FeNi3P2 (C2/c)

The starting structure is a calculated one from the Alexandria database (agm005857940).

r2SCAN: meta-GGA DFT (our DFT code), gave the structure
HSE06: hybrid DFT (our DFT code), at the r2SCAN geometry
PBEsol: plane-wave DFT (our DFT code), relaxed for itself
SevenNet-0: machine-learned potential, relaxed for itself

Computing times, on virtual CPUs of a shared AMD EPYC server
Method | k-points | One run
r2SCAN (our DFT code) | 8×8×8 | 2.7 min on 1 CPU
r2SCAN (VASP) | 8×8×8 | not given
PBEsol (our DFT code) | 8×8×8 | 76 s on 1 CPU
r2SCAN (our DFT code, second run) | 8×8×8 | 97 s on 1 CPU
HSE06 (our DFT code) | 8×8×8 | 57 s on 16 CPUs
HSE12s (our DFT code) | 8×8×8 | 59 s on 16 CPUs
HSE06 (VASP) | 8×8×8 | not given
SevenNet-0 | n/a | under 1 s on 1 CPU
One run is the wall time to compute the 12-atom cell from scratch, at fixed geometry with those k-points, plus any analysis of its bands, orbitals and charges, which differs between methods. HSE06 (VASP) takes its exact exchange from every second k-point along each axis.

To within 0.02 Å, the relaxed crystal has the higher symmetry Ibam. In a test of crystals so near a higher symmetry, about one in twenty had stopped over 1 meV per atom short of its minimum. The properties listed below are for a state with no moment on Fe or Ni. The formation energy's elemental references include orthorhombic P. HSE06 tends to make a metal's bands too wide and its moments too large, so a GGA is often nearer to measurement. The density of states is a broadened average over interpolated bands, and can be 20% or more from the value at the Fermi level itself.

The crystal is monoclinic, C2/c (No. 15), with a = 6.945 Å, b = 11.080 Å, c = 4.861 Å, β = 134.4°. Its sites are P 8f (0.250, 0.3740, 0.267); Fe 4e (0, 0.2497, 1/4); Ni 4e (0, 0.2496, 3/4), 8f (0.252, 0.0665, 0.248).

At 0 K, PBEsol finds no imaginary vibration at the zone centre, though SevenNet-0 finds it unstable against strain.

Formation energy (eV/atom): r2SCAN gives −0.413, PBEsol gives −0.576, SevenNet-0 gives −0.501
Volume per atom (Å³): r2SCAN gives 11.13, PBEsol gives 10.98, SevenNet-0 gives 11.42
Bulk modulus (GPa): PBEsol gives 215
Density of states within 0.4 eV of E_F (states/eV per atom): r2SCAN gives 0.43, HSE06 gives 0.23, PBEsol gives 0.48
Shear modulus (GPa): PBEsol gives 61
Debye temperature from elasticity (K): PBEsol gives 433
Highest phonon at Γ (cm⁻¹): PBEsol gives 502, SevenNet-0 gives 441

It has no band gap in r2SCAN, and the states at the Fermi level are mainly Ni d and Fe d. It has none in HSE06 or HSE12s either.